Computed properties of BeMg3SeS3 (Cm)

BeMg3SeS3 was modelled from BeZn3SeTe3 (Cm; itself made from ZnTe by substitution) by replacing Zn by Mg, then replacing Te by S.

Our DFT code relaxed the cell in r2SCAN, with our DFT code's soft PAW datasets, plane waves to 500 eV, Gaussian smearing of 0.02 eV. That geometry also served for the hybrid HSE06 (VASP). A copy was also relaxed with PBEsol (our DFT code) and the machine-learned potential PET-OMat-S.

Computing times, on virtual CPUs of a shared AMD EPYC server
Method | k-points | One run
r2SCAN (our DFT code) | 6×4×6 | 64 s on 1 CPU
PBEsol (our DFT code) | 6×4×6 | 39 s on 1 CPU
r2SCAN+D3(BJ) (our DFT code) | 6×4×6 | 34 s on 1 CPU
TASK (GPAW) | 6×4×6 | not given
PBEsol0 (VASP) | 3×2×3 | not given
HSE06 (VASP) | 3×2×3 | not given
PET-OMat-S | n/a | under 1 s on 1 CPU
One run is the wall time to compute the 8-atom cell from scratch, at fixed geometry with those k-points, plus any analysis of its bands, orbitals and charges, which differs between methods.

The formation energy's elemental references include the S8 molecule.

Monoclinic, Cm (No. 8), with a = 14.518 Å, b = 3.895 Å, c = 6.812 Å, β = 117.6°
Be 2a (0.5036, 0, 0.163)
Mg 2a (0.2423, 0, 0.568), 2a (0.0010, 0, 0.670), 2a (0.7508, 0, 0.094)
Se 2a (0.3273, 0, 0.988)
S 2a (0.0514, 0, 0.361), 2a (0.8132, 0, 0.484), 2a (0.5603, 0, 0.922)

Be has 3 S at 2.15 to 2.29 and 1 Se at 2.27 Å.

At 0 K, r2SCAN finds no imaginary vibration at the zone centre.

Property | r2SCAN | HSE06 | PBEsol | PET-OMat-S
Band gap (eV) | 3.51 | 3.94 | 2.74 | n/a
Formation energy (eV/atom) | −1.425 | n/a | −1.211 | −1.210
Volume per atom (Å³) | 21.33 | n/a | 21.10 | 21.66
Mean static permittivity | 7.7 | n/a | 7.8 | n/a
Bulk modulus (GPa) | n/a | n/a | 60 | 57
Harmonic-mean electron mass (m_e) | 0.307 | n/a | 0.270 | n/a
Mean electronic permittivity | 4.19 | n/a | 4.65 | n/a
Shear modulus (GPa) | n/a | n/a | 21 | 22

In r2SCAN the gap is direct; the valence edge is mainly Se p and S p.